Computed properties of Ti4CoAlN2 (P-6m2)

The starting structure is that of Ti2AlN (P6_3/mmc), with 1/2 of the Al replaced by Co in one ordered arrangement.

Method
Structure relaxed by PBEsol in the program Quantum ESPRESSO. Relaxed separately: the machine-learned potential PET-OMat-S.

Computing times, on virtual CPUs of a shared Intel Xeon server
Method | k-points | One run
PBEsol (Quantum ESPRESSO) | 16×16×3 | 90 s on 6 CPUs
PET-OMat-S | n/a | under 1 s on 1 CPU
One run is the wall time to compute the 8-atom cell from scratch, at fixed geometry with those k-points, plus any analysis of its bands, orbitals and charges, which differs between methods.

The properties listed below are for a state with no moment on Co. The density of states is a broadened average over interpolated bands, and can be 20% or more from the value at the Fermi level itself.

Structure
data_Ti4CoAlN2
_symmetry_space_group_name_H-M 'P-6m2'
_symmetry_Int_Tables_number 187
_cell_length_a 2.93
_cell_length_b 2.93
_cell_length_c 12.978
_cell_angle_alpha 90
_cell_angle_beta 90
_cell_angle_gamma 120
loop_
_atom_site_label
_atom_site_fract_x
_atom_site_fract_y
_atom_site_fract_z
N1 0.3333 0.6667 0.2382
Al1 0.6667 0.3333 0.5
Ti1 0.6667 0.3333 0.1456
Ti2 0 0 0.3277
Co1 0 0 0

Properties
Property | PBEsol | PET-OMat-S
Formation energy (eV/atom) | −1.170 | −1.086
Volume per atom (Å³) | 12.06 | 12.48
Bulk modulus (GPa) | n/a | 164
Density of states at E_F (states/eV per atom) | 0.73 | n/a
Highest phonon at Γ (cm⁻¹) | n/a | 573

It has no band gap in PBEsol, and the states at the Fermi level are mainly Ti d and Co d.

Stability
At 0 K, PBEsol in the program VASP finds no imaginary vibration at the zone centre.